Relaxed structures: Ti2GeSi3

In Ti2GeSi3, one Ge atom in 6 (site 1 of 2) was replaced by Ga, As or Bi. All runs used one cell of 36 atoms, in which the atoms and the lattice relaxed.

Ti2GeSi3 (P2), relaxed in r2SCAN:
{"group": "P2", "cell": {"a": 4.837, "b": 8.33, "c": 4.927, "beta": 119.35}, "sites": [["Ge", "1c", 0.5, 0.3361, 0], ["Ge", "1d", 0.5, 0.0849, 0.5], ["Si", "1a", 0, 0.161, 0], ["Si", "1a", 0, 0.837, 0], ["Si", "1b", 0, 0.5886, 0.5], ["Si", "1b", 0, 0.9071, 0.5], ["Si", "1c", 0.5, 0.6663, 0], ["Si", "1d", 0.5, 0.4211, 0.5], ["Ti", "1a", 0, 0.5017, 0], ["Ti", "1b", 0, 0.2505, 0.5], ["Ti", "1c", 0.5, 0.9969, 0], ["Ti", "1d", 0.5, 0.7489, 0.5]]}

Ga substituting for Ge (site 1 of 2) in Ti2GeSi3 (P2), 1 in 6, relaxed in r2SCAN:
36
Lattice="0 8.3292 0 -7.2572 0 -4.3011 -7.2563 0 4.2995" pbc="T T T"
Si -7.272 1.345 -4.289
Ti -7.258 4.144 -4.295
Si -7.273 6.994 -4.286
Si -10.843 0.744 -2.154
Ti -8.466 2.133 -2.151
Si -8.466 4.85 -2.151
Ti -6.03 6.23 -2.15
Ga -8.466 7.642 -2.151
Si -6.09 0.744 -2.148
Si -6.044 3.421 -2.147
Ti -12.095 0.032 -0.001
Ti -7.245 0.029 0.03
Ti -2.431 0.029 -0.031
Si -9.661 1.345 -0.013
Si -4.838 1.348 -0.001
Si -12.095 2.775 -0.001
Si -7.251 2.779 0.004
Si -2.425 2.779 -0.005
Ti -9.675 4.144 -0.007
Ti -4.838 4.158 -0.001
Ge -12.095 5.531 -0.001
Ge -7.264 5.552 -0.011
Ge -2.412 5.552 0.01
Si -9.66 6.994 -0.016
Si -4.838 7.005 -0.001
Si -8.466 0.77 2.149
Ti -10.886 2.085 2.144
Si -8.466 3.428 2.149
Si -3.632 3.421 2.146
Si -10.879 4.82 2.15
Si -6.053 4.82 2.149
Ti -8.466 6.244 2.149
Ti -3.645 6.23 2.149
Ge -10.886 7.614 2.133
Ti -6.046 2.085 2.155
Ge -6.046 7.614 2.165

Ga substituting for Ge (site 1 of 2) in Ti2GeSi3 (P2), 1 in 6, relaxed in PBEsol:
36
Lattice="0 8.2676 0 -7.2227 0 -4.2891 -7.2221 0 4.2881" pbc="T T T"
Si -7.236 1.349 -4.278
Ti -7.223 4.116 -4.284
Si -7.238 6.929 -4.275
Si -10.795 0.723 -2.148
Si -6.058 0.723 -2.142
Ti -8.426 2.115 -2.145
Si -6.016 3.408 -2.142
Si -8.426 4.812 -2.145
Ti -6.002 6.185 -2.144
Ga -8.426 7.588 -2.145
Ti -12.037 0.03 -0.001
Ti -7.211 0.028 0.029
Ti -2.419 0.028 -0.029
Si -9.617 1.349 -0.012
Si -4.815 1.352 0
Si -12.037 2.748 -0.001
Si -7.217 2.752 0.004
Si -2.412 2.752 -0.005
Ti -9.629 4.116 -0.006
Ti -4.815 4.129 0
Ge -12.037 5.498 -0.001
Ge -7.228 5.516 -0.009
Ge -2.402 5.516 0.008
Si -9.614 6.929 -0.015
Si -4.815 6.938 0
Si -8.426 0.747 2.144
Ti -10.835 2.07 2.139
Ti -6.017 2.07 2.148
Si -8.426 3.415 2.144
Si -3.614 3.408 2.141
Si -10.828 4.782 2.144
Si -6.024 4.782 2.143
Ti -8.426 6.198 2.144
Ti -3.628 6.185 2.143
Ge -10.834 7.565 2.128
Ge -6.018 7.565 2.159

As substituting for Ge (site 1 of 2) in Ti2GeSi3 (P2), 1 in 6, relaxed in r2SCAN:
36
Lattice="0 8.3338 0 -7.2447 0 -4.2834 -7.2556 0 4.3016" pbc="T T T"
Si -6 0.808 -2.141
Ti -8.456 2.049 -2.136
Ti -3.62 2.098 -2.136
Si -10.872 3.43 -2.129
Si -6.039 3.43 -2.142
Si -8.456 4.788 -2.136
Si -3.625 4.826 -2.141
Ti -10.852 6.257 -2.132
Ti -6.059 6.257 -2.139
As -8.456 7.593 -2.136
Ge -3.625 7.633 -2.123
Ti -12.084 0.021 0.015
Ti -7.262 0.023 -0.02
Ti -2.405 0.023 0.032
Si -9.68 1.365 0.025
Si -4.833 1.364 0.006
Si -12.084 2.787 0.015
Si -7.255 2.785 0.003
Si -2.412 2.785 0.009
Ti -9.668 4.161 0.015
Ti -4.833 4.151 0.006
Ge -12.084 5.53 0.015
Ge -7.247 5.512 0.018
Ge -2.42 5.512 -0.006
Si -9.691 6.994 0.039
Si -4.833 6.985 0.006
Ti -6.046 2.098 2.148
Ge -6.042 7.633 2.135
Si -8.461 0.783 2.157
Si -3.667 0.808 2.153
Si -8.461 3.425 2.157
Si -6.042 4.826 2.154
Ti -8.461 6.246 2.157
Si -7.243 1.365 4.289
Ti -7.254 4.161 4.299
Si -7.231 6.994 4.274

As substituting for Ge (site 1 of 2) in Ti2GeSi3 (P2), 1 in 6, relaxed in PBEsol:
36
Lattice="0 8.2665 0 -7.2105 0 -4.2731 -7.2207 0 4.2903" pbc="T T T"
Si -5.975 0.781 -2.137
Ti -8.416 2.033 -2.131
Ti -3.604 2.081 -2.131
Si -10.821 3.416 -2.126
Si -6.01 3.416 -2.136
Si -8.416 4.749 -2.131
Si -3.607 4.785 -2.136
Ti -10.8 6.208 -2.128
Ti -6.031 6.208 -2.134
As -8.416 7.542 -2.131
Ge -3.607 7.577 -2.119
Ti -12.026 0.018 0.014
Ti -7.227 0.02 -0.02
Ti -2.394 0.02 0.032
Si -9.632 1.366 0.023
Si -4.81 1.364 0.006
Si -12.026 2.758 0.014
Si -7.22 2.755 0.003
Si -2.401 2.755 0.008
Ti -9.622 4.129 0.014
Ti -4.81 4.12 0.006
Ge -12.026 5.493 0.014
Ge -7.214 5.477 0.016
Ge -2.407 5.477 -0.005
Si -9.643 6.924 0.037
Si -4.81 6.915 0.006
Si -3.646 0.781 2.148
Ti -6.017 2.081 2.143
Si -6.014 4.785 2.148
Ge -6.014 7.577 2.13
Si -8.421 0.759 2.151
Si -8.421 3.41 2.151
Ti -8.421 6.198 2.151
Si -7.209 1.366 4.278
Ti -7.219 4.129 4.287
Si -7.198 6.924 4.265

Bi substituting for Ge (site 1 of 2) in Ti2GeSi3 (P2), 1 in 6, relaxed in r2SCAN:
36
Lattice="0 8.4148 0 -7.308 0 -4.3112 -7.3173 0 4.3269" pbc="T T T"
Ti -8.529 2.138 -2.15
Ti -3.649 2.116 -2.153
Si -8.529 4.775 -2.15
Si -3.648 4.861 -2.15
Ti -6.057 6.257 -2.155
Bi -8.529 7.676 -2.15
Si -6.038 0.868 -2.146
Si -6.085 3.458 -2.15
Ge -3.696 7.726 -2.138
Ti -2.482 0.081 -0.056
Ti -12.188 0.034 0.013
Si -9.751 1.382 0.019
Si -4.875 1.393 0.005
Si -12.188 2.808 0.013
Si -7.313 2.835 0.01
Si -2.438 2.835 0
Ti -9.752 4.188 0.012
Ti -4.875 4.211 0.005
Ge -12.188 5.535 0.013
Ge -7.306 5.582 0.02
Ge -2.444 5.582 -0.01
Si -4.875 7.057 0.005
Ti -7.268 0.081 0.066
Si -9.876 6.985 0.119
Ge -6.055 7.726 2.149
Si -8.534 0.775 2.169
Si -3.712 0.868 2.157
Ti -6.101 2.116 2.164
Si -8.534 3.462 2.169
Si -3.665 3.458 2.16
Si -6.102 4.861 2.161
Ti -8.534 6.3 2.169
Ti -3.693 6.257 2.166
Si -7.192 6.985 4.218
Si -7.316 1.382 4.318
Ti -7.316 4.188 4.325

Bi substituting for Ge (site 1 of 2) in Ti2GeSi3 (P2), 1 in 6, relaxed in PBEsol:
36
Lattice="0 8.3416 0 -7.2728 0 -4.3037 -7.2787 0 4.3136" pbc="T T T"
Ti -6.027 6.212 -2.154
Si -6.005 0.838 -2.143
Ti -8.487 2.12 -2.149
Ti -3.632 2.1 -2.15
Si -6.054 3.443 -2.148
Si -8.487 4.733 -2.149
Si -3.629 4.82 -2.146
Bi -8.487 7.615 -2.149
Ge -3.674 7.663 -2.134
Ti -2.469 0.074 -0.055
Ti -12.126 0.025 0.008
Si -9.702 1.378 0.015
Si -4.85 1.396 0.003
Si -12.126 2.773 0.008
Si -7.276 2.801 0.007
Si -2.425 2.801 -0.001
Ti -9.702 4.152 0.009
Ti -4.85 4.175 0.003
Ge -12.126 5.493 0.008
Ge -7.271 5.544 0.015
Ge -2.43 5.544 -0.008
Si -4.85 6.982 0.003
Ti -7.232 0.074 0.061
Si -9.819 6.916 0.112
Si -3.696 0.838 2.149
Ge -6.027 7.663 2.141
Si -8.49 0.751 2.16
Ti -6.069 2.1 2.156
Si -8.49 3.445 2.16
Si -3.647 3.443 2.154
Si -6.072 4.82 2.153
Ti -8.49 6.249 2.16
Ti -3.674 6.212 2.161
Si -7.16 6.916 4.208
Si -7.278 1.378 4.305
Ti -7.277 4.152 4.312
